CsVBr6 (C2/m)

This crystal was modelled from CsVCl6 (C2/m) by replacing Cl by Br.

The geometry is from PBEsol (our DFT code, 420 eV cutoff) under symmetry constraints. Values from the hybrid HSE06 (our DFT code), the machine-learned potential PET-OMat-S and r2SCAN (our DFT code) follow a separate relaxation.

Computing times, on virtual CPUs of a shared AMD EPYC server
Method | k-points | One run
PBEsol (our DFT code) | 8×8×6 | 80 s on 1 CPU
r2SCAN (our DFT code) | 8×8×6 | 96 s on 1 CPU
TASK (VASP) | 8×8×6 | not given
HSE06 (our DFT code) | 8×8×6 | 80 s on 12 CPUs
HSE06 (VASP) | 8×8×6 | not given
PET-OMat-S | n/a | under 1 s on 1 CPU
PBEsol+DMFT (w2dynamics) | 6×6×6 | not given
One run is the wall time to compute the 8-atom cell from scratch, at fixed geometry with those k-points, plus any analysis of its bands, orbitals and charges, which differs between methods. HSE06 (VASP) takes its exact exchange from every second k-point along each axis. DMFT's k-points and times are for primitive cells, which can have fewer atoms, and one run covers its bands and all the iterations of its loop.

The formation energy's elemental references include the Br2 molecule.

Property | Method and value
Band gap (eV) | PBEsol gives 0.20, HSE06 gives 1.38, r2SCAN gives 0.50
Formation energy (eV/atom) | PBEsol gives −1.094, HSE06 gives −1.069, PET-OMat-S gives −1.099, r2SCAN gives −1.219
Volume per atom (Å³) | PBEsol gives 33.59, HSE06 gives 38.68, PET-OMat-S gives 38.73, r2SCAN gives 36.12
Bulk modulus (GPa) | PET-OMat-S gives 5
Highest TO phonon at Γ (cm⁻¹) | PBEsol gives 217, PET-OMat-S gives 231, r2SCAN gives 228

Local-orbital vdW-DF-cx in the program SIESTA has no result, as its relaxation didn't settle in 14 steps. Dynamical mean-field theory (PBEsol+DMFT in w2dynamics; U = 5.8 eV and J = 0.64 eV on V d; a static U of 3 eV on Br p) describes the paramagnet at 600 K. Such results depend on U and J, and some true Mott insulators stay metals. The paramagnet is a semimetal, or has a gap too narrow to survive at this temperature. It has no large unscreened d moment.

At 0 K, PBEsol finds almost no stiffness against one strain.

data_CsVBr6
_symmetry_space_group_name_H-M 'C2/m'
_symmetry_Int_Tables_number 12
_cell_length_a 10.65
_cell_length_b 7.135
_cell_length_c 8.72
_cell_angle_alpha 90
_cell_angle_beta 125.81
_cell_angle_gamma 90
loop_
_atom_site_label
_atom_site_fract_x
_atom_site_fract_y
_atom_site_fract_z
Br1 0.2886 0 0.5264
Br2 0.3707 0.2428 0.2581
V1 0 0.5 0.5
Cs1 0 0 0

V has 6 Br at 2.39 to 2.44 Å.